Relaxed structures: MgY8S4

One point defect at a time was put into MgY8S4: Mg-on-Y antisite (site 1 of 2); C interstitial. The perfect cell has 26 atoms. Its lattice was held, and the atoms relaxed.

MgY8S4 (C2/m), relaxed in r2SCAN:
{"group": "C2/m", "cell": {"a": 18.641, "b": 3.875, "c": 13.181, "beta": 135.0}, "sites": [["Mg", "2a", 0, 0, 0], ["S", "4i", 0.1577, 0, 0.8463], ["S", "4i", 0.1886, 0.5, 0.5309], ["Y", "4i", 0.0447, 0, 0.3855], ["Y", "4i", 0.1302, 0.5, 0.9634], ["Y", "4i", 0.1589, 0.5, 0.7035], ["Y", "4i", 0.1668, 0.5, 0.2969]]}

MgY8S4 (started in C2/m), relaxed in PBEsol (doubtful: it relaxed to a cell whose proportions differ from the given one's by over 8%):
{"group": "I4/m", "cell": {"a": 13.021, "c": 3.82}, "sites": [["Mg", "2a", 0, 0, 0], ["S", "8h", 0.1575, 0.3124, 0], ["Y", "8h", 0.0442, 0.6599, 0], ["Y", "8h", 0.1325, 0.1682, 0.5]]}

MgY8S4 (C2/m), relaxed in r2SCAN+D3(BJ):
{"group": "C2/m", "cell": {"a": 18.526, "b": 3.857, "c": 13.1, "beta": 135.0}, "sites": [["Mg", "2a", 0, 0, 0], ["S", "4i", 0.1579, 0, 0.8471], ["S", "4i", 0.1892, 0.5, 0.5313], ["Y", "4i", 0.0449, 0, 0.3853], ["Y", "4i", 0.1291, 0.5, 0.9634], ["Y", "4i", 0.1595, 0.5, 0.7043], ["Y", "4i", 0.1657, 0.5, 0.2947]]}

A neutral Mg-on-Y antisite (site 1 of 2) in MgY8S4 (C2/m), 26-atom cell, relaxed in r2SCAN:
26
Lattice="0 0 -7.7506 -6.5906 6.5906 1.9377 6.5906 6.5906 1.9377" pbc="T T T"
Y 1.757 2.2 -5.818
S -2.473 4.486 -5.818
Y 2.155 5.99 -5.814
Mg 0.018 0.03 -3.869
S 2.092 4.094 -3.875
Y -0.575 4.546 -3.893
Y -4.388 4.867 -3.898
Y 4.384 8.303 -3.871
Y 0.554 8.638 -3.866
S -2.069 9.092 -3.92
Y 1.757 2.196 -1.933
S -2.483 4.54 -1.937
Y 2.117 5.995 -1.937
Y -2.131 7.202 -1.946
S 2.471 8.671 -1.938
Y -1.687 10.986 -1.93
S 2.092 4.102 -0.002
Y -0.576 4.538 0.015
Y -4.401 4.858 0.018
Y 4.378 8.341 -0.005
Y 0.555 8.631 -0.01
S -2.071 9.074 0.046
Mg 6.549 6.608 1.931
S 2.453 8.667 1.938
Y -1.724 11.026 1.93
Mg -2.161 7.084 1.958

A neutral Mg-on-Y antisite (site 1 of 2) in MgY8S4 (C2/m), 26-atom cell, relaxed in PBEsol (doubtful: it relaxed to a cell whose proportions differ from the given one's by over 8%):
26
Lattice="0 0 -7.641 -6.5103 6.5103 1.9102 6.5103 6.5103 1.9102" pbc="T T T"
Y 1.759 2.186 -5.738
S -2.43 4.451 -5.732
Y 2.133 5.927 -5.732
S -2.047 8.952 -3.868
Mg 0.011 0.025 -3.815
S 2.057 4.057 -3.82
Y -0.567 4.48 -3.834
Y -4.319 4.782 -3.842
Y 4.311 8.229 -3.815
Y 0.543 8.546 -3.82
Y 1.76 2.184 -1.903
S -2.442 4.486 -1.91
Y 2.104 5.93 -1.91
Y -2.115 7.104 -1.916
S 2.423 8.565 -1.912
Y -1.715 10.83 -1.904
S 2.062 4.066 -0.002
Y -0.564 4.476 0.013
Y -4.324 4.775 0.02
Y 4.303 8.271 -0.005
Y 0.544 8.535 -0.001
S -2.049 8.938 0.049
Mg 6.462 6.52 1.905
Mg -2.08 7.016 1.921
S 2.423 8.563 1.912
Y -1.732 10.863 1.904

A neutral Mg-on-Y antisite (site 1 of 2) in MgY8S4 (C2/m), 26-atom cell, relaxed in r2SCAN+D3(BJ):
26
Lattice="0 0 -7.7132 -6.5498 6.5498 1.9283 6.5498 6.5498 1.9283" pbc="T T T"
Y 1.73 2.174 -5.789
S -2.464 4.47 -5.794
Y 2.149 5.951 -5.786
Mg 0.013 0.027 -3.853
S 2.082 4.062 -3.855
Y -0.573 4.52 -3.875
Y -4.372 4.852 -3.881
Y 4.372 8.249 -3.851
Y 0.553 8.589 -3.85
S -2.061 9.037 -3.904
Y 1.73 2.168 -1.924
S -2.474 4.51 -1.927
Y 2.11 5.957 -1.927
Y -2.122 7.158 -1.942
S 2.462 8.624 -1.93
Y -1.669 10.922 -1.916
S 2.082 4.07 -0.003
Y -0.572 4.507 0.013
Y -4.391 4.839 0.016
Y 4.366 8.28 -0.008
Y 0.555 8.58 -0.007
S -2.063 9.003 0.054
Mg 6.504 6.563 1.923
S 2.449 8.617 1.929
Y -1.701 10.965 1.919
Mg -2.149 7.054 1.961

A neutral C interstitial in MgY8S4 (C2/m), 26-atom cell, relaxed in r2SCAN:
{"group": "P-1", "cell": {"a": 7.751, "b": 9.52, "c": 9.52, "alpha": 87.63, "beta": 78.26, "gamma": 78.26}, "sites": [["C", "1d", 0.5, 0, 0], ["Mg", "2i", 0.2494, 0.4988, 0.4975], ["S", "2i", 0.0908, 0.6615, 0.9733], ["S", "2i", 0.1685, 0.9695, 0.3478], ["S", "2i", 0.3275, 0.03, 0.6508], ["S", "2i", 0.401, 0.3531, 0.0382], ["Y", "2i", 0.0609, 0.2069, 0.5457], ["Y", "2i", 0.0772, 0.4726, 0.1986], ["Y", "2i", 0.0885, 0.8705, 0.7775], ["Y", "2i", 0.2506, 0.1718, 0.9074], ["Y", "2i", 0.2905, 0.8277, 0.0921], ["Y", "2i", 0.4123, 0.1291, 0.2232], ["Y", "2i", 0.4134, 0.5268, 0.801], ["Y", "2i", 0.4387, 0.7914, 0.4507]]}

A neutral C interstitial in MgY8S4 (C2/m), 26-atom cell, relaxed in PBEsol (doubtful: it relaxed to a cell whose proportions differ from the given one's by over 8%):
{"group": "P-1", "cell": {"a": 7.641, "b": 9.403, "c": 9.403, "alpha": 87.63, "beta": 78.28, "gamma": 78.28}, "sites": [["C", "1d", 0.5, 0, 0], ["Mg", "2i", 0.2491, 0.4993, 0.4978], ["S", "2i", 0.0906, 0.663, 0.9736], ["S", "2i", 0.1688, 0.9718, 0.3469], ["S", "2i", 0.3283, 0.0281, 0.6521], ["S", "2i", 0.4019, 0.3513, 0.0374], ["Y", "2i", 0.0614, 0.2025, 0.5471], ["Y", "2i", 0.0774, 0.4745, 0.1952], ["Y", "2i", 0.0889, 0.869, 0.7764], ["Y", "2i", 0.2495, 0.1712, 0.9064], ["Y", "2i", 0.2886, 0.8283, 0.093], ["Y", "2i", 0.4115, 0.1308, 0.2238], ["Y", "2i", 0.4128, 0.5248, 0.8047], ["Y", "2i", 0.4372, 0.7961, 0.4511]]}

A neutral C interstitial in MgY8S4 (C2/m), 26-atom cell, relaxed in r2SCAN+D3(BJ):
{"group": "P-1", "cell": {"a": 7.713, "b": 9.461, "c": 9.461, "alpha": 87.62, "beta": 78.24, "gamma": 78.24}, "sites": [["C", "1d", 0.5, 0, 0], ["Mg", "2i", 0.2495, 0.499, 0.4975], ["S", "2i", 0.0907, 0.6613, 0.9731], ["S", "2i", 0.1685, 0.9691, 0.3487], ["S", "2i", 0.3276, 0.0304, 0.6501], ["S", "2i", 0.4008, 0.3536, 0.0384], ["Y", "2i", 0.0604, 0.2089, 0.546], ["Y", "2i", 0.0768, 0.4729, 0.2002], ["Y", "2i", 0.0889, 0.8702, 0.7765], ["Y", "2i", 0.2499, 0.1723, 0.9071], ["Y", "2i", 0.2898, 0.8272, 0.0923], ["Y", "2i", 0.412, 0.1295, 0.2242], ["Y", "2i", 0.4138, 0.5267, 0.7994], ["Y", "2i", 0.4392, 0.7896, 0.4507]]}
